Relaxed structures: PtCoO2

A uniaxial stress strained PtCoO2 along [11-20]. Positive strain is tensile. Indices refer to the conventional cell of the ordered crystal (R-3m). The atoms and the rest of the lattice relaxed, so that the only stress is the imposed one.

PtCoO2 (R-3m), -1.5% uniaxial strain along [11-20], relaxed in r2SCAN (VASP):
{"group": "C2/m", "cell": {"a": 4.92, "b": 2.782, "c": 6.185, "beta": 105.51}, "sites": [["Co", "2d", 0, 0.5, 0.5], ["O", "4i", 0.1136, 0, 0.3362], ["Pt", "2a", 0, 0, 0]]}

PtCoO2 (R-3m), -1.5% uniaxial strain along [11-20], relaxed in PBEsol (VASP):
{"group": "C2/m", "cell": {"a": 4.891, "b": 2.765, "c": 6.15, "beta": 105.52}, "sites": [["Co", "2d", 0, 0.5, 0.5], ["O", "4i", 0.1135, 0, 0.336], ["Pt", "2a", 0, 0, 0]]}

PtCoO2 (R-3m), -3% uniaxial strain along [11-20], relaxed in r2SCAN (VASP):
{"group": "C2/m", "cell": {"a": 4.948, "b": 2.74, "c": 6.205, "beta": 105.7}, "sites": [["Co", "2d", 0, 0.5, 0.5], ["O", "4i", 0.115, 0, 0.3356], ["Pt", "2a", 0, 0, 0]]}

PtCoO2 (R-3m), -3% uniaxial strain along [11-20], relaxed in PBEsol (VASP):
{"group": "C2/m", "cell": {"a": 4.919, "b": 2.723, "c": 6.172, "beta": 105.71}, "sites": [["Co", "2d", 0, 0.5, 0.5], ["O", "4i", 0.1149, 0, 0.3353], ["Pt", "2a", 0, 0, 0]]}

PtCoO2 (R-3m), -4.5% uniaxial strain along [11-20], relaxed in r2SCAN (VASP):
{"group": "C2/m", "cell": {"a": 4.977, "b": 2.697, "c": 6.225, "beta": 105.89}, "sites": [["Co", "2d", 0, 0.5, 0.5], ["O", "4i", 0.1163, 0, 0.3349], ["Pt", "2a", 0, 0, 0]]}

PtCoO2 (R-3m), -4.5% uniaxial strain along [11-20], relaxed in PBEsol (VASP):
{"group": "C2/m", "cell": {"a": 4.948, "b": 2.681, "c": 6.195, "beta": 105.92}, "sites": [["Co", "2d", 0, 0.5, 0.5], ["O", "4i", 0.1163, 0, 0.3345], ["Pt", "2a", 0, 0, 0]]}

PtCoO2 (R-3m), -4.5% uniaxial strain along [11-20], other dimensions held, relaxed in r2SCAN (VASP):
{"group": "C2/m", "cell": {"a": 4.892, "b": 2.697, "c": 6.167, "beta": 105.33}, "sites": [["Co", "2d", 0, 0.5, 0.5], ["O", "4i", 0.116, 0, 0.3344], ["Pt", "2a", 0, 0, 0]]}

PtCoO2 (R-3m), -4.5% uniaxial strain along [11-20], other dimensions held, relaxed in PBEsol (VASP):
{"group": "C2/m", "cell": {"a": 4.863, "b": 2.681, "c": 6.129, "beta": 105.34}, "sites": [["Co", "2d", 0, 0.5, 0.5], ["O", "4i", 0.1161, 0, 0.3341], ["Pt", "2a", 0, 0, 0]]}
